Relaxed structures: ScTe

In ScTe, every Te atom was replaced by S or Po. Each began in the structure of ScTe, and the atoms and the lattice relaxed within its symmetry.

ScTe (P63/mmc), relaxed in SCAN (VASP):
{"group": "P6_3/mmc", "cell": {"a": 4.142, "c": 6.902}, "sites": [["Sc", "2a", 0, 0, 0], ["Te", "2c", "1/3", "2/3", 0.25]]}

ScTe (P63/mmc), relaxed in MS-B86bl (VASP):
{"group": "P6_3/mmc", "cell": {"a": 4.132, "c": 6.995}, "sites": [["Sc", "2a", 0, 0, 0], ["Te", "2c", "1/3", "2/3", 0.25]]}

ScTe (P63/mmc), relaxed in HSE06 (our DFT code):
{"group": "P6_3/mmc", "cell": {"a": 4.125, "c": 6.866}, "sites": [["Sc", "2a", 0, 0, 0], ["Te", "2c", "1/3", "2/3", 0.25]]}

ScS (P63/mmc), relaxed in SCAN (VASP):
{"group": "P6_3/mmc", "cell": {"a": 3.607, "c": 6.4}, "sites": [["S", "2c", "1/3", "2/3", 0.25], ["Sc", "2a", 0, 0, 0]]}

ScS (P63/mmc), relaxed in MS-B86bl (VASP):
{"group": "P6_3/mmc", "cell": {"a": 3.622, "c": 6.455}, "sites": [["S", "2c", "1/3", "2/3", 0.25], ["Sc", "2a", 0, 0, 0]]}

ScS (P63/mmc), relaxed in HSE06 (our DFT code):
{"group": "P6_3/mmc", "cell": {"a": 3.601, "c": 6.347}, "sites": [["S", "2c", "1/3", "2/3", 0.25], ["Sc", "2a", 0, 0, 0]]}

ScS (P63/mmc), relaxed in optB88-vdW (CP2K):
{"group": "P6_3/mmc", "cell": {"a": 3.607, "c": 6.391}, "sites": [["S", "2c", "1/3", "2/3", 0.25], ["Sc", "2a", 0, 0, 0]]}

ScPo (P63/mmc), relaxed in r2SCAN (our DFT code):
{"group": "P6_3/mmc", "cell": {"a": 4.386, "c": 6.796}, "sites": [["Po", "2c", "1/3", "2/3", 0.25], ["Sc", "2a", 0, 0, 0]]}

ScPo (P63/mmc), relaxed in PBEsol (our DFT code) (doubtful: it relaxed to a cell whose proportions differ from the given one's by over 8%):
{"group": "P6_3/mmc", "cell": {"a": 4.194, "c": 7.062}, "sites": [["Po", "2c", "1/3", "2/3", 0.25], ["Sc", "2a", 0, 0, 0]]}

ScPo (P63/mmc), relaxed in SCAN (VASP):
{"group": "P6_3/mmc", "cell": {"a": 4.315, "c": 6.877}, "sites": [["Po", "2c", "1/3", "2/3", 0.25], ["Sc", "2a", 0, 0, 0]]}

ScPo (P63/mmc), relaxed in MS-B86bl (VASP) (doubtful: it relaxed to a cell whose proportions differ from the given one's by over 8%):
{"group": "P6_3/mmc", "cell": {"a": 4.258, "c": 7.139}, "sites": [["Po", "2c", "1/3", "2/3", 0.25], ["Sc", "2a", 0, 0, 0]]}

ScPo (P63/mmc), relaxed in HSE06 (our DFT code):
{"group": "P6_3/mmc", "cell": {"a": 4.33, "c": 6.854}, "sites": [["Po", "2c", "1/3", "2/3", 0.25], ["Sc", "2a", 0, 0, 0]]}

ScPo (P63/mmc), relaxed in optB88-vdW (CP2K):
{"group": "P6_3/mmc", "cell": {"a": 4.391, "c": 6.832}, "sites": [["Po", "2c", "1/3", "2/3", 0.25], ["Sc", "2a", 0, 0, 0]]}
